Relaxed structures: SiC2N4

In SiC2N4, one Si atom in 8 was replaced by Ru, Rh or Ir. All runs used one cell of 56 atoms, in which the atoms and the lattice relaxed.

SiC2N4 (Pn-3m), relaxed in OFR2 (VASP):
{"group": "Pn-3m", "origin": 2, "cell": {"a": 6.676}, "sites": [["C", "4b", 0, 0, 0], ["N", "8e", 0.1049, 0.1049, 0.1049], ["Si", "2a", 0.25, 0.25, 0.25]]}

Ru substituting for Si in SiC2N4 (Pn-3m), 1 in 8, relaxed in r2SCAN (our DFT code):
{"group": "I-43m", "cell": {"a": 13.39}, "sites": [["C", "8c", 0.1324, 0.1324, 0.1324], ["C", "24g", 0.1216, 0.1216, 0.6284], ["N", "8c", 0.0806, 0.0806, 0.0806], ["N", "8c", 0.1845, 0.1845, 0.1845], ["N", "24g", 0.0717, 0.4275, 0.4275], ["N", "24g", 0.1707, 0.1707, 0.6851], ["Ru", "2a", 0, 0, 0], ["Si", "6b", 0, 0, 0.5], ["Si", "8c", 0.2433, 0.2433, 0.7567]]}

Ru substituting for Si in SiC2N4 (Pn-3m), 1 in 8, relaxed in PBEsol (our DFT code):
{"group": "I-43m", "cell": {"a": 13.437}, "sites": [["C", "8c", 0.1317, 0.1317, 0.1317], ["C", "24g", 0.1219, 0.1219, 0.6281], ["N", "8c", 0.0797, 0.0797, 0.0797], ["N", "8c", 0.1839, 0.1839, 0.1839], ["N", "24g", 0.0718, 0.4276, 0.4276], ["N", "24g", 0.1714, 0.1714, 0.6844], ["Ru", "2a", 0, 0, 0], ["Si", "6b", 0, 0, 0.5], ["Si", "8c", 0.2439, 0.2439, 0.7561]]}

Ru substituting for Si in SiC2N4 (Pn-3m), 1 in 8, relaxed in r2SCAN+D3(BJ)-ATM (our DFT code):
{"group": "I-43m", "cell": {"a": 13.377}, "sites": [["C", "8c", 0.1324, 0.1324, 0.1324], ["C", "24g", 0.1216, 0.1216, 0.6284], ["N", "8c", 0.0805, 0.0805, 0.0805], ["N", "8c", 0.1845, 0.1845, 0.1845], ["N", "24g", 0.0716, 0.4275, 0.4275], ["N", "24g", 0.1706, 0.1706, 0.6853], ["Ru", "2a", 0, 0, 0], ["Si", "6b", 0, 0, 0.5], ["Si", "8c", 0.2433, 0.2433, 0.7567]]}

Ru substituting for Si in SiC2N4 (Pn-3m), 1 in 8, relaxed in OFR2 (VASP):
{"group": "I-43m", "cell": {"a": 13.455}, "sites": [["C", "8c", 0.1322, 0.1322, 0.1322], ["C", "24g", 0.1216, 0.1216, 0.6284], ["N", "8c", 0.08, 0.08, 0.08], ["N", "8c", 0.1847, 0.1847, 0.1847], ["N", "24g", 0.071, 0.4275, 0.4275], ["N", "24g", 0.1708, 0.1708, 0.6858], ["Ru", "2a", 0, 0, 0], ["Si", "6b", 0, 0, 0.5], ["Si", "8c", 0.2433, 0.2433, 0.7567]]}

Ru substituting for Si in SiC2N4 (Pn-3m), 1 in 8, relaxed in HSE06 (our DFT code):
{"group": "I-43m", "cell": {"a": 13.374}, "sites": [["C", "8c", 0.132, 0.132, 0.132], ["C", "24g", 0.1218, 0.1218, 0.6282], ["N", "8c", 0.0803, 0.0803, 0.0803], ["N", "8c", 0.184, 0.184, 0.184], ["N", "24g", 0.072, 0.4274, 0.4274], ["N", "24g", 0.171, 0.171, 0.6845], ["Ru", "2a", 0, 0, 0], ["Si", "6b", 0, 0, 0.5], ["Si", "8c", 0.2437, 0.2437, 0.7563]]}

Rh substituting for Si in SiC2N4 (Pn-3m), 1 in 8, spin-polarized, relaxed in r2SCAN (our DFT code):
{"group": "I-43m", "cell": {"a": 13.409}, "sites": [["C", "8c", 0.1339, 0.1339, 0.1339], ["C", "24g", 0.1209, 0.1209, 0.6291], ["N", "8c", 0.0822, 0.0822, 0.0822], ["N", "8c", 0.186, 0.186, 0.186], ["N", "24g", 0.0715, 0.4275, 0.4275], ["N", "24g", 0.1694, 0.1694, 0.6866], ["Rh", "2a", 0, 0, 0], ["Si", "6b", 0, 0, 0.5], ["Si", "8c", 0.2419, 0.2419, 0.7581]]}

Rh substituting for Si in SiC2N4 (Pn-3m), 1 in 8, spin-polarized, relaxed in PBEsol (our DFT code):
{"group": "I-43m", "cell": {"a": 13.454}, "sites": [["C", "8c", 0.133, 0.133, 0.133], ["C", "24g", 0.1213, 0.1213, 0.6287], ["N", "8c", 0.0812, 0.0812, 0.0812], ["N", "8c", 0.1852, 0.1852, 0.1852], ["N", "24g", 0.0718, 0.4277, 0.4277], ["N", "24g", 0.1703, 0.1703, 0.6857], ["Rh", "2a", 0, 0, 0], ["Si", "6b", 0, 0, 0.5], ["Si", "8c", 0.2427, 0.2427, 0.7573]]}

Rh substituting for Si in SiC2N4 (Pn-3m), 1 in 8, spin-polarized, relaxed in r2SCAN+D3(BJ)-ATM (our DFT code):
{"group": "I-43m", "cell": {"a": 13.396}, "sites": [["C", "8c", 0.1339, 0.1339, 0.1339], ["C", "24g", 0.1209, 0.1209, 0.6291], ["N", "8c", 0.0822, 0.0822, 0.0822], ["N", "8c", 0.1861, 0.1861, 0.1861], ["N", "24g", 0.0714, 0.4275, 0.4275], ["N", "24g", 0.1693, 0.1693, 0.6868], ["Rh", "2a", 0, 0, 0], ["Si", "6b", 0, 0, 0.5], ["Si", "8c", 0.2419, 0.2419, 0.7581]]}

Ir substituting for Si in SiC2N4 (Pn-3m), 1 in 8, spin-polarized, relaxed in r2SCAN (our DFT code):
{"group": "I-43m", "cell": {"a": 13.405}, "sites": [["C", "8c", 0.1336, 0.1336, 0.1336], ["C", "24g", 0.121, 0.121, 0.629], ["Ir", "2a", 0, 0, 0], ["N", "8c", 0.0819, 0.0819, 0.0819], ["N", "8c", 0.1857, 0.1857, 0.1857], ["N", "24g", 0.0716, 0.4275, 0.4275], ["N", "24g", 0.1696, 0.1696, 0.6865], ["Si", "6b", 0, 0, 0.5], ["Si", "8c", 0.2422, 0.2422, 0.7578]]}

Ir substituting for Si in SiC2N4 (Pn-3m), 1 in 8, spin-polarized, relaxed in PBEsol (our DFT code):
{"group": "I-43m", "cell": {"a": 13.453}, "sites": [["C", "8c", 0.1329, 0.1329, 0.1329], ["C", "24g", 0.1214, 0.1214, 0.6287], ["Ir", "2a", 0, 0, 0], ["N", "8c", 0.0811, 0.0811, 0.0811], ["N", "8c", 0.1851, 0.1851, 0.1851], ["N", "24g", 0.0717, 0.4276, 0.4276], ["N", "24g", 0.1703, 0.1703, 0.6857], ["Si", "6b", 0, 0, 0.5], ["Si", "8c", 0.2428, 0.2428, 0.7572]]}

Ir substituting for Si in SiC2N4 (Pn-3m), 1 in 8, spin-polarized, relaxed in r2SCAN+D3(BJ)-ATM (our DFT code):
{"group": "I-43m", "cell": {"a": 13.393}, "sites": [["C", "8c", 0.1336, 0.1336, 0.1336], ["C", "24g", 0.121, 0.121, 0.629], ["Ir", "2a", 0, 0, 0], ["N", "8c", 0.0819, 0.0819, 0.0819], ["N", "8c", 0.1858, 0.1858, 0.1858], ["N", "24g", 0.0715, 0.4275, 0.4275], ["N", "24g", 0.1695, 0.1695, 0.6866], ["Si", "6b", 0, 0, 0.5], ["Si", "8c", 0.2421, 0.2421, 0.7579]]}
